Tetragonal ScGa5N6 from first principles

This crystal was derived from ScAl5N6 (P-4m2; itself made from AlN by substitution) by replacing Al by Ga.

Method
r2SCAN: meta-GGA DFT (VASP), gave the structure
HSE06: hybrid DFT (VASP), at the r2SCAN geometry

Computing times, on virtual CPUs of a shared Intel Xeon server
Method | k-points | One run
r2SCAN (VASP) | 8×8×2 | 5.3 min on 1 CPU
SCAN (VASP) | 8×8×2 | 16 min on 1 CPU
TASK (VASP) | 8×8×2 | 25 min on 1 CPU
r2SCAN50 (VASP) | 5×5×1 | 16 min on 4 CPUs
HSE06 (VASP) | 5×5×1 | 13 min on 4 CPUs
One run is the wall time to compute the 12-atom cell from scratch, at fixed geometry with those k-points, plus any analysis of its bands, orbitals and charges, which differs between methods.

For the thermal conductivity, force constants were fitted to randomly displaced supercells, with k-meshes of their own, for the phonons' Boltzmann equation with three-phonon, four-phonon and isotope scattering. The crystal is perfect, ordered and at its 0 K volume, and conduction and scattering by electrons are left out. With r2SCAN or PBEsol, half of about 90 measured crystals came within a fifth and nine in ten within a factor of 2, not counting the softest and most anharmonic, for which no value is given. Where no program gave Born charges under r2SCAN, PBEsol's were used, which in eleven tests changed a value by up to 4%. A random alloy can conduct several times less than an ordered one, and tens of times less if its masses differ widely. A learned potential lacks long-range dipole forces, and is typically 10 to 25% from DFT.

Structure
The crystal is tetragonal (P-4m2). Its primitive cell in extended XYZ format, in Å:
12
Lattice="3.23 0 0 0 3.23 0 0 0 13.7212" pbc="T T T"
N 1.615 0 12.423
N 0 1.615 1.298
N 1.615 0 3.536
N 0 1.615 5.752
N 1.615 0 7.969
N 0 1.615 10.186
Ga 0 0 11.302
Ga 0 0 2.419
Ga 1.615 1.615 4.643
Ga 0 0 6.861
Ga 1.615 1.615 9.078
Sc 1.615 1.615 0

Properties
Property | r2SCAN | HSE06
Band gap (eV) | 2.16 | 3.00
Formation energy (eV/atom) | −0.836 | n/a
Volume per atom (Å³) | 11.93 | n/a
Mean lattice thermal conductivity at 300 K (W/(m K)) | 80.4 | n/a

In r2SCAN the gap is indirect; the valence edge is mainly N p; the conduction edge is mainly N s and Ga s. r2SCAN50 typically makes a semiconductor's gap 2.2 eV too wide. The hybrid r2SCAN50 in the program VASP disagrees on the band gap, giving 5.81 eV. LDA in the program GPAW has no result, as it didn't converge within the allowed steps.

Stability
At 0 K, r2SCAN finds no imaginary vibration at the zone centre.